Relaxed structures: TiWMn4

In TiWMn4, one Ti atom in 4 was replaced by Mg or Zr. All runs used one cell of 24 atoms, in which the atoms and the lattice relaxed.

TiWMn4 (F-43m), relaxed in r2SCAN+rVV10:
{"group": "F-43m", "cell": {"a": 6.63}, "sites": [["Mn", "16e", 0.126, 0.126, 0.626], ["Ti", "4a", 0, 0, 0], ["W", "4c", 0.25, 0.25, 0.25]]}

TiWMn4 (F-43m), relaxed in HSE06:
{"group": "F-43m", "cell": {"a": 6.604}, "sites": [["Mn", "16e", 0.1256, 0.1256, 0.6256], ["Ti", "4a", 0, 0, 0], ["W", "4c", 0.25, 0.25, 0.25]]}

TiWMn4 (F-43m), relaxed in HISS:
{"group": "F-43m", "cell": {"a": 6.581}, "sites": [["Mn", "16e", 0.1249, 0.1249, 0.6249], ["Ti", "4a", 0, 0, 0], ["W", "4c", 0.25, 0.25, 0.25]]}

Mg substituting for Ti in TiWMn4 (F-43m), 1 in 4, relaxed in r2SCAN:
{"group": "P-43m", "cell": {"a": 6.647}, "sites": [["Mg", "1a", 0, 0, 0], ["Mn", "4e", 0.3749, 0.3749, 0.6251], ["Mn", "12i", 0.1257, 0.1257, 0.6264], ["Ti", "3c", 0, 0.5, 0.5], ["W", "4e", 0.2489, 0.2489, 0.2489]]}

Mg substituting for Ti in TiWMn4 (F-43m), 1 in 4, relaxed in PBEsol:
{"group": "P-43m", "cell": {"a": 6.62}, "sites": [["Mg", "1a", 0, 0, 0], ["Mn", "4e", 0.3749, 0.3749, 0.6251], ["Mn", "12i", 0.1261, 0.1261, 0.6261], ["Ti", "3c", 0, 0.5, 0.5], ["W", "4e", 0.2496, 0.2496, 0.2496]]}

Mg substituting for Ti in TiWMn4 (F-43m), 1 in 4, relaxed in r2SCAN+rVV10:
{"group": "P-43m", "cell": {"a": 6.631}, "sites": [["Mg", "1a", 0, 0, 0], ["Mn", "4e", 0.3749, 0.3749, 0.6251], ["Mn", "12i", 0.1257, 0.1257, 0.6264], ["Ti", "3c", 0, 0.5, 0.5], ["W", "4e", 0.2489, 0.2489, 0.2489]]}

Mg substituting for Ti in TiWMn4 (F-43m), 1 in 4, relaxed in HSE06:
{"group": "P-43m", "cell": {"a": 6.606}, "sites": [["Mg", "1a", 0, 0, 0], ["Mn", "4e", 0.3761, 0.3761, 0.6239], ["Mn", "12i", 0.1242, 0.1242, 0.6265], ["Ti", "3c", 0, 0.5, 0.5], ["W", "4e", 0.2485, 0.2485, 0.2485]]}

Mg substituting for Ti in TiWMn4 (F-43m), 1 in 4, relaxed in HISS:
{"group": "P-43m", "cell": {"a": 6.587}, "sites": [["Mg", "1a", 0, 0, 0], ["Mn", "4e", 0.3763, 0.3763, 0.6237], ["Mn", "12i", 0.1218, 0.1218, 0.6275], ["Ti", "3c", 0, 0.5, 0.5], ["W", "4e", 0.2485, 0.2485, 0.2485]]}

Zr substituting for Ti in TiWMn4 (F-43m), 1 in 4, relaxed in r2SCAN:
{"group": "P-43m", "cell": {"a": 6.683}, "sites": [["Mn", "4e", 0.3739, 0.3739, 0.6261], ["Mn", "12i", 0.1282, 0.1282, 0.6204], ["Ti", "3c", 0, 0.5, 0.5], ["W", "4e", 0.2542, 0.2542, 0.2542], ["Zr", "1a", 0, 0, 0]]}

Zr substituting for Ti in TiWMn4 (F-43m), 1 in 4, relaxed in PBEsol:
{"group": "P-43m", "cell": {"a": 6.653}, "sites": [["Mn", "4e", 0.3739, 0.3739, 0.6261], ["Mn", "12i", 0.1281, 0.1281, 0.6208], ["Ti", "3c", 0, 0.5, 0.5], ["W", "4e", 0.2541, 0.2541, 0.2541], ["Zr", "1a", 0, 0, 0]]}

Zr substituting for Ti in TiWMn4 (F-43m), 1 in 4, relaxed in r2SCAN+rVV10:
{"group": "P-43m", "cell": {"a": 6.667}, "sites": [["Mn", "4e", 0.374, 0.374, 0.626], ["Mn", "12i", 0.1281, 0.1281, 0.6205], ["Ti", "3c", 0, 0.5, 0.5], ["W", "4e", 0.2541, 0.2541, 0.2541], ["Zr", "1a", 0, 0, 0]]}

Zr substituting for Ti in TiWMn4 (F-43m), 1 in 4, relaxed in HSE06:
{"group": "P-43m", "cell": {"a": 6.646}, "sites": [["Mn", "4e", 0.3725, 0.3725, 0.6275], ["Mn", "12i", 0.1286, 0.1286, 0.6163], ["Ti", "3c", 0, 0.5, 0.5], ["W", "4e", 0.2536, 0.2536, 0.2536], ["Zr", "1a", 0, 0, 0]]}

Zr substituting for Ti in TiWMn4 (F-43m), 1 in 4, relaxed in HISS:
{"group": "P-43m", "cell": {"a": 6.631}, "sites": [["Mn", "4e", 0.3724, 0.3724, 0.6276], ["Mn", "12i", 0.1289, 0.1289, 0.6143], ["Ti", "3c", 0, 0.5, 0.5], ["W", "4e", 0.252, 0.252, 0.252], ["Zr", "1a", 0, 0, 0]]}
